Relaxed structures: Y2RuIn3

Films of Y2RuIn3 with (10-10) faces were cut to different thicknesses. Each has the bulk's composition, and bare surfaces. Indices refer to the conventional cell of the ordered crystal (P63/mmc). The in-plane lattice was held at the bulk's, and all atoms relaxed.

The (10-10) surface of Y2RuIn3 (P63/mmc), 5.0 Å film, relaxed in r2SCAN:
12
Lattice="5.8225 0 0 0 9.1779 0 0 0 16.3326" pbc="T T F"
In 2.911 2.294 6.307
Y 0 0.503 6.627
Y 0 4.086 6.627
In 1.478 6.883 7.35
In 4.345 6.883 7.35
Ru 2.911 0 8.166
Ru 2.911 4.589 8.166
In 1.478 2.294 8.982
In 4.345 2.294 8.982
Y 0 5.092 9.706
Y 0 8.675 9.706
In 2.911 6.883 10.025

The (10-10) surface of Y2RuIn3 (P63/mmc), 5.0 Å film, relaxed in PBEsol:
12
Lattice="5.7722 0 0 0 9.078 0 0 0 16.3326" pbc="T T F"
In 2.886 2.269 6.336
Y 0 0.51 6.655
Y 0 4.029 6.655
In 1.46 6.808 7.332
In 4.312 6.808 7.332
Ru 2.886 0 8.166
Ru 2.886 4.539 8.166
In 1.46 2.269 9.001
In 4.312 2.269 9.001
Y 0 5.049 9.678
Y 0 8.568 9.678
In 2.886 6.808 9.996

The (10-10) surface of Y2RuIn3 (P63/mmc), 10.0 Å film, relaxed in r2SCAN:
24
Lattice="5.8225 0 0 0 9.1779 0 0 0 21.3315" pbc="T T F"
In 2.911 2.294 6.265
Y 0 0.501 6.638
Y 0 4.088 6.638
In 1.472 6.883 7.257
In 4.351 6.883 7.257
Ru 2.911 4.62 8.269
Ru 2.911 9.147 8.269
In 1.474 2.294 8.903
In 4.349 2.294 8.903
In 2.911 6.883 9.828
Y 0 5.063 9.947
Y 0 8.704 9.947
Y 2.911 0.474 11.384
Y 2.911 4.115 11.384
In 0 2.294 11.504
In 1.438 6.883 12.429
In 4.385 6.883 12.429
Ru 0 0.031 13.063
Ru 0 4.558 13.063
In 1.44 2.294 14.074
In 4.383 2.294 14.074
Y 2.911 5.09 14.694
Y 2.911 8.677 14.694
In 0 6.883 15.067

The (10-10) surface of Y2RuIn3 (P63/mmc), 10.0 Å film, relaxed in PBEsol:
24
Lattice="5.7722 0 0 0 9.078 0 0 0 21.3315" pbc="T T F"
In 2.886 2.269 6.312
Y 0 0.501 6.685
Y 0 4.038 6.685
In 1.455 6.808 7.269
In 4.318 6.808 7.269
Ru 2.886 4.565 8.275
Ru 2.886 9.052 8.275
In 1.458 2.269 8.932
In 4.315 2.269 8.932
In 2.886 6.808 9.83
Y 0 5.009 9.95
Y 0 8.608 9.95
Y 2.886 0.47 11.382
Y 2.886 4.069 11.382
In 0 2.269 11.501
In 1.428 6.808 12.4
In 4.344 6.808 12.4
Ru 0 0.026 13.056
Ru 0 4.513 13.056
In 1.432 2.269 14.063
In 4.341 2.269 14.063
Y 2.886 5.04 14.647
Y 2.886 8.577 14.647
In 0 6.808 15.02

The (10-10) surface of Y2RuIn3 (P63/mmc), 15.0 Å film, relaxed in r2SCAN:
36
Lattice="5.8225 0 0 0 9.1779 0 0 0 26.3304" pbc="T T F"
In 2.911 2.294 6.259
Y 0 0.513 6.623
Y 0 4.075 6.623
In 1.472 6.883 7.237
In 4.35 6.883 7.237
Ru 2.911 4.62 8.253
Ru 2.911 9.147 8.253
In 1.483 2.294 8.908
In 4.34 2.294 8.908
In 2.911 6.883 9.801
Y 0 5.067 9.892
Y 0 8.7 9.892
Y 2.911 0.48 11.449
Y 2.911 4.109 11.449
In 0 2.294 11.485
In 1.454 6.883 12.368
In 4.369 6.883 12.368
Ru 0 0 13.165
Ru 0 4.589 13.165
In 1.454 2.294 13.963
In 4.369 2.294 13.963
In 0 6.883 14.845
Y 2.911 5.069 14.881
Y 2.911 8.698 14.881
Y 0 0.478 16.438
Y 0 4.111 16.438
In 2.911 2.294 16.529
In 1.483 6.883 17.423
In 4.34 6.883 17.423
Ru 2.911 0.031 18.077
Ru 2.911 4.558 18.077
In 1.472 2.294 19.094
In 4.35 2.294 19.094
Y 0 5.102 19.708
Y 0 8.664 19.708
In 2.911 6.883 20.072

The (10-10) surface of Y2RuIn3 (P63/mmc), 15.0 Å film, relaxed in PBEsol:
36
Lattice="5.7722 0 0 0 9.078 0 0 0 26.3304" pbc="T T F"
In 2.886 2.269 6.328
Y 0 0.512 6.691
Y 0 4.027 6.691
In 1.455 6.808 7.271
In 4.317 6.808 7.271
Ru 2.886 4.565 8.277
Ru 2.886 9.052 8.277
In 1.467 2.269 8.956
In 4.305 2.269 8.956
In 2.886 6.808 9.825
Y 0 5.015 9.918
Y 0 8.602 9.918
Y 2.886 0.473 11.468
In 0 2.269 11.498
Y 2.886 4.066 11.468
In 1.444 6.808 12.368
In 4.329 6.808 12.368
Ru 0 0 13.165
Ru 0 4.539 13.165
In 1.444 2.269 13.963
In 4.329 2.269 13.963
In 0 6.808 14.833
Y 2.886 5.012 14.862
Y 2.886 8.605 14.862
Y 0 0.476 16.412
Y 0 4.063 16.412
In 2.886 2.269 16.505
In 1.467 6.808 17.374
In 4.305 6.808 17.374
Ru 2.886 0.026 18.054
Ru 2.886 4.513 18.054
In 1.455 2.269 19.06
In 4.317 2.269 19.06
Y 0 5.051 19.639
Y 0 8.566 19.639
In 2.886 6.808 20.003
